Trigonal CsBiAsI from first principles

CsBiAsI was derived from TlBiAsBr (R3m; itself made from TlBiSe2 by substitution) by replacing Br by I, then replacing Tl by Cs.

VASP relaxed the cell in PBEsol, with PBE PAW potentials (As, I, Cs_sv, Bi_d), a 450 eV cutoff, Gaussian smearing of 0.02 eV. That geometry also served for r2SCAN+D3(BJ) (GPAW). A copy was also relaxed with the machine-learned potential PET-OMAD-S.

Computing times, on virtual CPUs of a shared server
Method | k-points | One run
PBEsol (VASP) | 8×8×8 | not given
r2SCAN+D3(BJ) (GPAW) | 8×8×8 | 9.8 min on 4 CPUs
PET-OMAD-S | n/a | under 1 s on 1 CPU
One run is the wall time to compute the 4-atom cell from scratch, at fixed geometry with those k-points, plus any analysis of its bands, orbitals and charges, which differs between methods.

Spin-orbit coupling is left out of the properties listed below, though the crystal holds Bi and I. The formation energy's elemental references include the I2 molecule. In PBEsol, the valence edge lies off the points of symmetry and was only roughly located, which at times puts the hole mass 10% or more off.

The crystal is trigonal (R3m). Its primitive cell in extended XYZ format, in Å:
4
Lattice="0 2.1726 -3.763 0 -4.3451 0 -8.9962 0 2.5086" pbc="T T T"
As -7.21 0 0
I -1.987 -2.173 -1.254
Cs -4.697 -2.173 1.254
Bi -8.596 -2.173 -1.254

Bi has 3 As at 2.87 and 3 I at 3.46 Å.

Property | Method and value
Band gap (eV) | PBEsol gives 0.97, r2SCAN+D3(BJ) gives 1.21
Formation energy (eV/atom) | PBEsol gives −0.661, PET-OMAD-S gives −0.657
Volume per atom (Å³) | PBEsol gives 36.77, PET-OMAD-S gives 36.67
Bulk modulus (GPa) | PET-OMAD-S gives 27
Harmonic-mean electron mass (m_e) | PBEsol gives 0.386
Harmonic-mean hole mass (m_e) | PBEsol gives 0.60

In PBEsol the gap is indirect; the valence edge is mainly As p. Local-orbital LDA in the program SIESTA disagrees on the harmonic-mean electron mass, giving 1.589 m_e.

At 0 K, PET-OMAD-S finds no imaginary vibration in a supercell of 64 atoms.